Relaxed structures: MgCdHg2Se4

The Mg and Cd atoms of MgCdHg2Se4 were arranged in different patterns on the sites that they share. All patterns used one cell of 16 atoms with 4 of these sites, and the atoms and the lattice relaxed.

MgCdHg2Se4 (Fmm2), relaxed in HSE06 (VASP):
{"group": "Fmm2", "cell": {"a": 8.664, "b": 8.668, "c": 12.169}, "sites": [["Cd", "4a", 0, 0, 0.4999], ["Hg", "8b", 0.25, 0.25, 0.25], ["Mg", "4a", 0, 0, 0], ["Se", "8c", 0, 0.2442, 0.8788], ["Se", "8d", 0.2442, 0, 0.1213]]}

MgCdHg2Se4 (Fmm2), relaxed in PBEsol (VASP):
{"group": "Fmm2", "cell": {"a": 8.62, "b": 8.623, "c": 12.08}, "sites": [["Cd", "4a", 0, 0, 0.5], ["Hg", "8b", 0.25, 0.25, 0.25], ["Mg", "4a", 0, 0, 0], ["Se", "8c", 0, 0.2456, 0.8787], ["Se", "8d", 0.2456, 0, 0.1213]]}

MgCdHg2Se4 (Fmm2), relaxed in r2SCAN (VASP):
{"group": "Fmm2", "cell": {"a": 8.671, "b": 8.672, "c": 12.151}, "sites": [["Cd", "4a", 0, 0, 0.5], ["Hg", "8b", 0.25, 0.25, 0.25], ["Mg", "4a", 0, 0, 0], ["Se", "8c", 0, 0.244, 0.8795], ["Se", "8d", 0.244, 0, 0.1205]]}

MgCdHg2Se4 (Amm2), relaxed in HSE06 (VASP):
{"group": "Amm2", "cell": {"a": 4.339, "b": 8.664, "c": 12.164}, "sites": [["Cd", "2a", 0, 0, 0.5011], ["Hg", "4e", 0.5, 0.2483, 0.7499], ["Mg", "2a", 0, 0, 0.9988], ["Se", "2b", 0.5, 0, 0.3763], ["Se", "2b", 0.5, 0, 0.8814], ["Se", "4d", 0, 0.2445, 0.1213]]}

MgCdHg2Se4 (Amm2), relaxed in PBEsol (VASP):
{"group": "Amm2", "cell": {"a": 4.32, "b": 8.62, "c": 12.068}, "sites": [["Cd", "2a", 0, 0, 0.5012], ["Hg", "4e", 0.5, 0.2486, 0.7499], ["Mg", "2a", 0, 0, 0.9984], ["Se", "2b", 0.5, 0, 0.3769], ["Se", "2b", 0.5, 0, 0.8808], ["Se", "4d", 0, 0.2454, 0.1214]]}

MgCdHg2Se4 (Amm2), relaxed in r2SCAN (VASP):
{"group": "Amm2", "cell": {"a": 4.341, "b": 8.671, "c": 12.146}, "sites": [["Cd", "2a", 0, 0, 0.5013], ["Hg", "4e", 0.5, 0.248, 0.7499], ["Mg", "2a", 0, 0, 0.9987], ["Se", "2b", 0.5, 0, 0.3767], ["Se", "2b", 0.5, 0, 0.8824], ["Se", "4d", 0, 0.2442, 0.1206]]}

MgCdHg2Se4 (Pmm2), relaxed in HSE06 (VASP):
{"group": "Pmm2", "cell": {"a": 4.337, "b": 8.667, "c": 6.079}, "sites": [["Cd", "1b", 0, 0.5, 0.9988], ["Hg", "2h", 0.5, 0.2456, 0.5001], ["Mg", "1a", 0, 0, 0.0014], ["Se", "1c", 0.5, 0, 0.2328], ["Se", "1d", 0.5, 0.5, 0.2517], ["Se", "2g", 0, 0.2437, 0.7576]]}

MgCdHg2Se4 (Pmm2), relaxed in PBEsol (VASP):
{"group": "Pmm2", "cell": {"a": 4.318, "b": 8.621, "c": 6.031}, "sites": [["Cd", "1b", 0, 0.5, 0.9989], ["Hg", "2h", 0.5, 0.2464, 0.5003], ["Mg", "1a", 0, 0, 0.0018], ["Se", "1c", 0.5, 0, 0.2344], ["Se", "1d", 0.5, 0.5, 0.2499], ["Se", "2g", 0, 0.2451, 0.7572]]}
